Computed properties of Al3B3N4Sb2 (P3m1)

Al3B3N4Sb2 was derived from Al3B3N4P2 (P3m1; itself made from BN by substitution) by replacing P by Sb.

We optimised the atoms and lattice with plane-wave rev-vdW-DF2 in VASP, keeping the symmetry.

Computing times, on virtual CPUs of a shared server
Method | k-points | One run
rev-vdW-DF2 (VASP) | 12×12×2 | 3.7 min on 1 CPU
TPSS (VASP) | 12×12×2 | 31 min on 1 CPU
One run is the wall time to compute the 12-atom cell from scratch, at fixed geometry with those k-points, plus any analysis of its bands, orbitals and charges, which differs between methods.

An atom moved by 1.0 Å as the cell relaxed, so its bonds may not be those that it was built with. A machine-learned potential finds that this structure, once disturbed, distorts and gains at least 602 meV per atom. The density of states is a broadened average over interpolated bands, and can be 20% or more from the value at the Fermi level itself.

The crystal is trigonal (P3m1). Its primitive cell in extended XYZ format, in Å:
12
Lattice="2.9289 0 0 -1.4644 2.5365 0 0 0 24.7606" pbc="T T T"
B 0 1.691 5.806
B 0 1.691 11.111
B 0 1.691 21.633
N 0 0 11.109
N 1.464 0.845 14.523
N 0 0 18.165
N 1.464 0.845 21.625
Al 0 1.691 3.666
Al 0 1.691 14.558
Al 0 1.691 18.195
Sb 0 0 0.546
Sb 1.464 0.845 7.627

Property | rev-vdW-DF2
Formation energy (eV/atom) | 0.002
Volume per atom (Å³) | 15.33
Density of states within 0.4 eV of E_F (states/eV per atom) | 0.16

It has no band gap in rev-vdW-DF2, and the states at the Fermi level are mainly Sb p and B p.